Relaxed structures: TaMo3Si2Ge6

In TaMo3Si2Ge6, one Mo atom in 6 (next to 5 Ge and 4 Si) was replaced by Ti or W. All runs used one cell of 24 atoms, in which the atoms and the lattice relaxed.

TaMo3Si2Ge6 (Pm), relaxed in r2SCAN:
{"group": "Pm", "cell": {"a": 6.333, "b": 3.42, "c": 8.622, "beta": 90.24}, "sites": [["Ge", "1a", 0.5657, 0, 0.8744], ["Ge", "1a", 0.6297, 0, 0.4535], ["Ge", "1b", 0.3613, 0.5, 0.5404], ["Ge", "1b", 0.4286, 0.5, 0.1281], ["Ge", "1b", 0.872, 0.5, 0.9636], ["Ge", "1b", 0.9346, 0.5, 0.373], ["Mo", "1a", 0.2464, 0, 0.3249], ["Mo", "1a", 0.7522, 0, 0.1713], ["Mo", "1b", 0.2453, 0.5, 0.8288], ["Si", "1a", 0.0744, 0, 0.6289], ["Si", "1a", 0.1352, 0, 0.0398], ["Ta", "1b", 0.7545, 0.5, 0.6733]]}

TaMo3Si2Ge6 (Pm), relaxed in PBEsol:
{"group": "Pm", "cell": {"a": 6.303, "b": 3.398, "c": 8.595, "beta": 90.27}, "sites": [["Ge", "1a", 0.5637, 0, 0.8738], ["Ge", "1a", 0.6304, 0, 0.4531], ["Ge", "1b", 0.3606, 0.5, 0.5407], ["Ge", "1b", 0.431, 0.5, 0.129], ["Ge", "1b", 0.8711, 0.5, 0.9632], ["Ge", "1b", 0.9362, 0.5, 0.3724], ["Mo", "1a", 0.2471, 0, 0.3244], ["Mo", "1a", 0.7528, 0, 0.1717], ["Mo", "1b", 0.2447, 0.5, 0.8284], ["Si", "1a", 0.0727, 0, 0.6296], ["Si", "1a", 0.1359, 0, 0.0402], ["Ta", "1b", 0.7538, 0.5, 0.6735]]}

TaMo3Si2Ge6 (Pm), relaxed in HSE06:
{"group": "Pm", "cell": {"a": 6.318, "b": 3.403, "c": 8.587, "beta": 90.25}, "sites": [["Ge", "1a", 0.3604, 0, 0.54], ["Ge", "1a", 0.4311, 0, 0.1291], ["Ge", "1a", 0.8713, 0, 0.9639], ["Ge", "1a", 0.9363, 0, 0.3719], ["Ge", "1b", 0.5633, 0.5, 0.8749], ["Ge", "1b", 0.6298, 0.5, 0.4525], ["Mo", "1a", 0.2448, 0, 0.8288], ["Mo", "1b", 0.247, 0.5, 0.3243], ["Mo", "1b", 0.7523, 0.5, 0.1714], ["Si", "1b", 0.0741, 0.5, 0.63], ["Si", "1b", 0.1358, 0.5, 0.0397], ["Ta", "1a", 0.7537, 0, 0.6736]]}

Ti substituting for Mo (next to 5 Ge and 4 Si) in TaMo3Si2Ge6 (Pm), 1 in 6, relaxed in r2SCAN:
24
Lattice="0 -6.8397 0 6.3386 -3.4198 -0.0129 -0.0174 3.4198 8.6772" pbc="T T T"
Ge 0.813 -5.13 0.319
Ge 0.78 -1.71 0.311
Ge 2.718 -6.869 1.074
Ge 2.718 -3.39 1.074
Mo 4.784 -8.55 1.47
Ti 4.795 -5.13 1.511
Ta 1.568 -5.13 2.83
Ta 1.526 -1.71 2.841
Si 5.855 -6.855 3.233
Si 5.855 -3.404 3.233
Ge 4.064 -5.13 3.971
Ge 4.033 -1.71 3.968
Ge 2.343 -3.431 4.744
Ge 2.343 0.011 4.744
Ge 0.42 -1.71 5.448
Ge 0.413 1.71 5.445
Mo 4.767 -6.847 5.845
Mo 4.767 -3.413 5.845
Mo 1.56 -3.42 7.187
Mo 1.56 0.001 7.187
Ge 3.62 -5.13 7.544
Ge 3.628 -1.71 7.563
Si 5.464 -3.434 8.292
Si 5.464 0.014 8.292

Ti substituting for Mo (next to 5 Ge and 4 Si) in TaMo3Si2Ge6 (Pm), 1 in 6, relaxed in PBEsol:
24
Lattice="0 -6.7886 0 6.3146 -3.3943 -0.0143 -0.0193 3.3943 8.6491" pbc="T T T"
Ge 0.814 -5.091 0.322
Ge 0.783 -1.697 0.318
Ge 2.727 -6.812 1.075
Ge 2.727 -3.37 1.075
Mo 4.769 -8.486 1.47
Ti 4.774 -5.091 1.502
Ta 1.563 -5.091 2.819
Ta 1.528 -1.697 2.829
Si 5.844 -6.801 3.213
Si 5.844 -3.382 3.213
Ge 4.05 -5.091 3.95
Ge 4.022 -1.697 3.951
Ge 2.329 -3.405 4.733
Ge 2.329 0.011 4.733
Ge 0.405 -1.697 5.433
Ge 0.398 1.697 5.433
Mo 4.743 -6.794 5.829
Mo 4.743 -3.389 5.829
Mo 1.548 -3.395 7.16
Mo 1.548 0 7.16
Ge 3.586 -5.091 7.512
Ge 3.594 -1.697 7.533
Si 5.438 -3.407 8.262
Si 5.438 0.012 8.262

Ti substituting for Mo (next to 5 Ge and 4 Si) in TaMo3Si2Ge6 (Pm), 1 in 6, relaxed in HSE06:
24
Lattice="0 -6.8051 0 6.3269 -3.4025 -0.0124 -0.0167 3.4025 8.6457" pbc="T T T"
Ge 0.816 -5.104 0.315
Ge 0.781 -1.701 0.305
Ge 2.721 -6.841 1.057
Ge 2.721 -3.367 1.057
Mo 4.78 -8.506 1.465
Ti 4.801 -5.104 1.519
Ta 1.573 -5.104 2.817
Ta 1.527 -1.701 2.83
Si 5.848 -6.82 3.214
Si 5.848 -3.388 3.214
Ge 4.064 -5.104 3.965
Ge 4.035 -1.701 3.956
Ge 2.339 -3.413 4.736
Ge 2.339 0.011 4.736
Ge 0.407 -1.701 5.439
Ge 0.402 1.701 5.432
Mo 4.753 -6.814 5.831
Mo 4.753 -3.394 5.831
Mo 1.556 -3.405 7.16
Mo 1.556 0.002 7.16
Ge 3.6 -5.104 7.506
Ge 3.605 -1.701 7.529
Si 5.448 -3.418 8.262
Si 5.448 0.015 8.262

W substituting for Mo (next to 5 Ge and 4 Si) in TaMo3Si2Ge6 (Pm), 1 in 6, relaxed in r2SCAN:
24
Lattice="0 -6.8444 0 6.3307 -3.4222 -0.0144 -0.0195 3.4222 8.6165" pbc="T T T"
Ge 0.81 -5.133 0.311
Ge 0.811 -1.711 0.307
Ge 2.745 -6.845 1.08
Ge 2.745 -3.422 1.08
Mo 4.775 -8.555 1.466
W 4.776 -5.133 1.464
Ta 1.547 -5.133 2.812
Ta 1.544 -1.711 2.809
Si 5.851 -6.845 3.181
Si 5.851 -3.422 3.181
Ge 4.033 -5.133 3.957
Ge 4.034 -1.711 3.951
Ge 2.332 -3.422 4.702
Ge 2.332 -0.001 4.702
Ge 0.402 -1.711 5.401
Ge 0.404 1.711 5.403
Mo 4.758 -6.845 5.806
Mo 4.758 -3.422 5.806
Mo 1.554 -3.422 7.137
Mo 1.554 -0.001 7.137
Ge 3.602 -5.133 7.505
Ge 3.599 -1.711 7.504
Si 5.458 -3.423 8.26
Si 5.458 0.001 8.26

W substituting for Mo (next to 5 Ge and 4 Si) in TaMo3Si2Ge6 (Pm), 1 in 6, relaxed in PBEsol:
24
Lattice="0 -6.8004 0 6.3058 -3.4002 -0.0166 -0.0225 3.4002 8.5928" pbc="T T T"
Ge 0.813 -5.1 0.314
Ge 0.814 -1.7 0.309
Ge 2.745 -6.802 1.08
Ge 2.745 -3.398 1.08
Mo 4.76 -8.501 1.463
W 4.76 -5.1 1.462
Ta 1.545 -5.1 2.802
Ta 1.541 -1.7 2.8
Si 5.839 -6.802 3.168
Si 5.839 -3.398 3.168
Ge 4.02 -5.1 3.943
Ge 4.02 -1.7 3.935
Ge 2.317 -3.399 4.692
Ge 2.317 -0.001 4.692
Ge 0.389 -1.7 5.391
Ge 0.39 1.7 5.393
Mo 4.733 -6.801 5.792
Mo 4.733 -3.4 5.792
Mo 1.541 -3.399 7.113
Mo 1.541 -0.001 7.113
Ge 3.57 -5.1 7.476
Ge 3.568 -1.7 7.475
Si 5.43 -3.402 8.231
Si 5.43 0.002 8.231

W substituting for Mo (next to 5 Ge and 4 Si) in TaMo3Si2Ge6 (Pm), 1 in 6, relaxed in HSE06:
24
Lattice="0 -6.8111 0 6.3208 -3.4056 -0.0146 -0.0197 3.4056 8.5847" pbc="T T T"
Ge 0.814 -5.108 0.307
Ge 0.814 -1.703 0.302
Ge 2.753 -6.814 1.071
Ge 2.753 -3.403 1.071
Mo 4.771 -8.514 1.46
W 4.771 -5.108 1.459
Ta 1.551 -5.108 2.799
Ta 1.546 -1.703 2.797
Si 5.846 -6.814 3.165
Si 5.846 -3.403 3.165
Ge 4.032 -5.108 3.948
Ge 4.031 -1.703 3.94
Ge 2.328 -3.405 4.693
Ge 2.328 -0.001 4.693
Ge 0.39 -1.703 5.391
Ge 0.392 1.703 5.393
Mo 4.747 -6.812 5.789
Mo 4.747 -3.405 5.789
Mo 1.551 -3.405 7.109
Mo 1.551 -0.001 7.109
Ge 3.58 -5.108 7.469
Ge 3.578 -1.703 7.468
Si 5.446 -3.409 8.228
Si 5.446 0.003 8.228
